Relaxed structures: SrPb2Te3

In SrPb2Te3, a fraction x of the Te atoms was replaced by Se. Every composition used one cell of 6 atoms with 3 of these sites, and the atoms and the lattice relaxed.

SrPb2TeSe2 (Imm2), relaxed in r2SCAN (VASP):
{"group": "Imm2", "cell": {"a": 4.488, "b": 6.348, "c": 13.482}, "sites": [["Pb", "2a", 0, 0, 0.3426], ["Pb", "2a", 0, 0, 0.6652], ["Se", "2b", 0, 0.5, 0.0034], ["Se", "2b", 0, 0.5, 0.3303], ["Sr", "2a", 0, 0, 0.988], ["Te", "2b", 0, 0.5, 0.6705]]}

SrPb2Se3 (Immm), relaxed in PBEsol (VASP):
{"group": "Immm", "cell": {"a": 4.345, "b": 6.135, "c": 13.058}, "sites": [["Pb", "4i", 0, 0, 0.3336], ["Se", "2d", 0, 0.5, 0], ["Se", "4j", 0, 0.5, 0.3321], ["Sr", "2a", 0, 0, 0]]}
